Relaxed structures: Ta5Si3

One point defect at a time was put into Ta5Si3: Si vacancy; Ta vacancy (8-fold site); C interstitial. The perfect cell has 32 atoms. Its lattice was held, and the atoms relaxed.

A neutral Si vacancy in Ta5Si3 (P63/mcm), 32-atom cell, relaxed in PBEsol:
{"group": "Amm2", "cell": {"a": 10.44, "b": 12.927, "c": 7.463}, "sites": [["Si", "2b", 0.5, 0, 0.6], ["Si", "4c", 0.2504, 0, 0.3959], ["Si", "4d", 0, 0.1988, 0.1969], ["Si", "4e", 0.5, 0.1961, 0.1944], ["Si", "8f", 0.2453, 0.1998, 0.8005], ["Ta", "2a", 0, 0, 0.2628], ["Ta", "2b", 0.5, 0, 0.2425], ["Ta", "4c", 0.2686, 0, 0.7763], ["Ta", "4d", 0, 0.1184, 0.8744], ["Ta", "4e", 0.5, 0.128, 0.8693], ["Ta", "8f", 0.1236, 0.1604, 0.5022], ["Ta", "8f", 0.2456, 0.1205, 0.117], ["Ta", "8f", 0.3746, 0.167, 0.4992]]}

A neutral Ta vacancy (8-fold site) in Ta5Si3 (P63/mcm), 32-atom cell, relaxed in PBEsol:
{"group": "P312", "cell": {"a": 7.463, "c": 10.44}, "sites": [["Si", "6l", 0.3966, 0.0029, 0.3751], ["Si", "6l", 0.4048, 0.0082, 0.8835], ["Ta", "1c", "1/3", "2/3", 0], ["Ta", "1d", "1/3", "2/3", 0.5], ["Ta", "1f", "2/3", "1/3", 0.5], ["Ta", "2h", "1/3", "2/3", 0.2498], ["Ta", "2i", "2/3", "1/3", 0.2392], ["Ta", "6l", 0.0025, 0.2379, 0.1323], ["Ta", "6l", 0.0027, 0.2507, 0.6277]]}

A neutral C interstitial in Ta5Si3 (P63/mcm), 32-atom cell, relaxed in PBEsol:
{"group": "P-31m", "cell": {"a": 7.463, "c": 10.44}, "sites": [["C", "1a", 0, 0, 0], ["Si", "6k", 0, 0.3957, 0.6226], ["Si", "6k", 0, 0.4004, 0.1301], ["Ta", "2c", "1/3", "2/3", 0], ["Ta", "2d", "1/3", "2/3", 0.5], ["Ta", "4h", "1/3", "2/3", 0.2511], ["Ta", "6k", 0, 0.2404, 0.8778], ["Ta", "6k", 0, 0.2457, 0.373]]}
